Relaxed structures: ScTaN2

Shear strain was applied to ScTaN2 between [11-20] and [0001]. The strain is the decrease of the right angle between them, in hundredths of a radian. Indices refer to the conventional cell of the ordered crystal (P63/mmc). Only the atoms relaxed in the strained cells.

ScTaN2 (P63/mmc), +0.75% shear strain between [11-20] and [0001], relaxed in PBE (GPAW):
{"group": "C2/c", "cell": {"a": 3.072, "b": 5.32, "c": 10.61, "beta": 90.43}, "sites": [["N", "8f", 0.0004, 0.3333, 0.3757], ["Sc", "4a", 0, 0, 0], ["Ta", "4e", 0, 0.3334, 0.75]]}

ScTaN2 (P63/mmc), +1.5% shear strain between [11-20] and [0001], relaxed in PBE (GPAW):
{"group": "C2/c", "cell": {"a": 3.072, "b": 5.32, "c": 10.611, "beta": 90.86}, "sites": [["N", "8f", 0.0007, 0.3333, 0.3757], ["Sc", "4a", 0, 0, 0], ["Ta", "4e", 0, 0.3335, 0.75]]}

ScTaN2 (P63/mmc), +2.25% shear strain between [11-20] and [0001], relaxed in PBE (GPAW):
{"group": "C2/c", "cell": {"a": 3.072, "b": 5.32, "c": 10.611, "beta": 91.29}, "sites": [["N", "8f", 0.0011, 0.3332, 0.3757], ["Sc", "4a", 0, 0, 0], ["Ta", "4e", 0, 0.3336, 0.75]]}
